Relaxed structures: Ge3Si3N8

One point defect at a time was put into Ge3Si3N8: Si vacancy (site 1 of 2); Ge vacancy (site 1 of 2); Ge vacancy (site 2 of 2). The perfect cell has 28 atoms. Its lattice was held, and the atoms relaxed.

A neutral Si vacancy (site 1 of 2) in Ge3Si3N8 (C2), 28-atom cell, spin-polarized, relaxed in PBEsol (GPAW):
27
Lattice="4.6609 0 -4.6736 0 -6.6639 0 -4.7377 0 -4.7504" pbc="T T T"
N -0.896 -6.456 -8.164
N -1.228 -3.44 -7.861
Si 0.503 -3.349 -7.618
Si -0.652 -0.045 -6.44
N 1.019 -0.116 -6.045
N 0.915 -3.226 -5.918
N -1.577 -1.449 -5.948
N 3.418 -4.806 -5.85
N 3.498 -1.866 -5.73
N -1.264 -5.296 -5.618
Ge -3.073 -4.945 -5.332
Ge 1.692 -1.642 -5.322
Ge -0.038 -4.26 -4.712
Ge 2.997 -4.945 -4.092
Ge -1.768 -1.642 -4.102
N 1.187 -5.296 -3.806
N -3.575 -1.866 -3.694
N -3.495 -4.806 -3.574
N -0.992 -3.226 -3.506
N 1.501 -1.449 -3.476
N -1.096 -0.116 -3.379
Si 0.575 -0.045 -2.984
Si 2.33 -2.449 -2.337
Si -0.58 -3.349 -1.806
N 1.151 -3.44 -1.563
N 0.819 -6.456 -1.26
Ge 0 -0.874 0

A neutral Ge vacancy (site 1 of 2) in Ge3Si3N8 (C2), 28-atom cell, spin-polarized, relaxed in PBEsol (GPAW):
27
Lattice="4.6609 0 -4.6736 0 -6.6639 0 -4.7377 0 -4.7504" pbc="T T T"
N -1.041 -6.546 -8.183
N -1.204 -3.423 -7.988
Si 0.536 -3.325 -7.613
Si 2.258 -5.754 -7.033
Si -0.597 -0.043 -6.486
N 1.088 -6.659 -6.182
N 3.195 -4.732 -5.923
N 0.951 -3.234 -5.947
N -1.424 -1.518 -5.947
N 3.476 -1.893 -5.751
N -1.232 -5.32 -5.645
Ge -3 -4.995 -5.339
Ge -0.005 -4.233 -4.774
Ge 4.587 -0.92 -4.692
Ge 2.921 -4.985 -4.085
Ge -1.764 -1.64 -4.105
N 1.127 -5.311 -3.778
N -3.573 -1.866 -3.742
N -3.24 -4.723 -3.535
N -0.847 -3.139 -3.518
N 1.318 -1.5 -3.356
N -1.205 -0.125 -3.176
Si 0.54 -0.051 -2.892
Si 2.329 -2.451 -2.35
Si -0.547 -3.313 -1.806
N 1.185 -3.509 -1.525
N 0.796 -6.439 -1.185

A neutral Ge vacancy (site 2 of 2) in Ge3Si3N8 (C2), 28-atom cell, spin-polarized, relaxed in PBEsol (GPAW):
27
Lattice="4.6609 0 -4.6736 0 -6.6639 0 -4.7377 0 -4.7504" pbc="T T T"
N -0.908 -6.468 -8.204
N -1.223 -3.481 -7.897
Si 0.525 -3.337 -7.609
Si -0.609 -6.643 -6.496
N 1.131 -0.1 -6.155
N -1.421 -1.478 -5.971
N 3.175 -4.754 -5.909
N 0.87 -3.207 -5.929
N -1.182 -5.207 -5.743
N 3.485 -1.957 -5.576
Ge -2.943 -4.987 -5.359
Ge 1.669 -1.696 -5.304
Ge 2.866 -4.987 -4.065
Ge -1.746 -1.696 -4.12
N -3.562 -1.957 -3.848
N 1.105 -5.207 -3.681
N -3.252 -4.754 -3.515
N -0.947 -3.207 -3.495
N 1.344 -1.478 -3.453
N -1.208 -0.1 -3.269
Si 0.532 -6.643 -2.928
Si -2.369 -5.766 -2.375
Si 2.33 -2.454 -2.337
Si -0.602 -3.337 -1.815
N 1.147 -3.481 -1.527
N 0.831 -6.468 -1.22
Ge 0 -0.884 0
